Tetragonal ZrCrN from first principles

This crystal was built from ZrMoN (P4/nmm) by replacing Mo by Cr.

We optimised the atoms and lattice with plane-wave r2SCAN in our DFT code, keeping the symmetry. For comparison we relaxed it with the hybrid HSE06 (our DFT code), PBEsol (our DFT code) and the machine-learned potential MACE-MPA-0.

Computing times, on virtual CPUs of a shared AMD EPYC server
Method | k-points | One run
r2SCAN (our DFT code) | 11×11×5 | 30 s on 1 CPU
r2SCAN (VASP) | 11×11×5 | not given
PBEsol (our DFT code) | 11×11×5 | 16 s on 1 CPU
SCAN (VASP) | 11×11×5 | not given
HSE06 (our DFT code) | 9×9×4 | 48 s on 2 CPUs
MACE-MPA-0 | n/a | under 1 s on 1 CPU
PBEsol+DMFT (w2dynamics) | 16×16×6 | not given
One run is the wall time to compute the 6-atom cell from scratch, at fixed geometry with those k-points, plus any analysis of its bands, orbitals and charges, which differs between methods. DMFT's k-points and times are for primitive cells, which can have fewer atoms, and one run covers its bands and all the iterations of its loop.

The properties listed below are for a state with no moment on Cr. Bulk ZrCrN was computed without spin, since parallel spins gain little or nothing in it. At its relaxed geometry under PBEsol, an antiparallel start keeps its moments and ends about 5 meV per magnetic atom lower, which may be the k-mesh's error, so whether it is magnetic is left open. HSE06 tends to make a metal's bands too wide and its moments too large, so a GGA is often nearer to measurement. The density of states is a broadened average over interpolated bands, and can be 20% or more from the value at the Fermi level itself.

The crystal is tetragonal (P4/nmm). Its primitive cell in fractional coordinates:
a, b, c = 3.144, 3.144, 7.374 Å; α, β, γ = 90°, 90°, 90°
N 0.5 0 0.853
N 0 0.5 0.147
Zr 0.5 0 0.1687
Zr 0 0.5 0.8313
Cr 0.5 0 0.5742
Cr 0 0.5 0.4258

Property | r2SCAN | HSE06 | PBEsol | MACE-MPA-0
Formation energy (eV/atom) | −1.115 | −0.800 | −1.188 | −1.100
Volume per atom (Å³) | 12.14 | 11.96 | 11.90 | 12.49
Bulk modulus (GPa) | n/a | n/a | 258 | 232
Density of states at E_F (states/eV per atom) | 0.54 | 0.38 | 0.58 | n/a
Shear modulus (GPa) | n/a | n/a | 116 | 114
Debye temperature from elasticity (K) | n/a | n/a | 580 | 578
Highest phonon at Γ (cm⁻¹) | 541 | n/a | 544 | 481

It has no band gap in r2SCAN, and the states at the Fermi level are mainly Cr d. It has none in HSE06 either. Dynamical mean-field theory (PBEsol+DMFT in w2dynamics; U = 5.7 eV and J = 0.7 eV on Cr d; a static U of 6 eV on N p) describes the paramagnet at 600 K. Such results depend on U and J, and some true Mott insulators stay metals. The paramagnet is a Fermi liquid. It has a mass enhancement of 1.4 and no large unscreened d moment.

At 0 K, r2SCAN finds no imaginary vibration at the zone centre, though HSE06 finds it unstable against strain.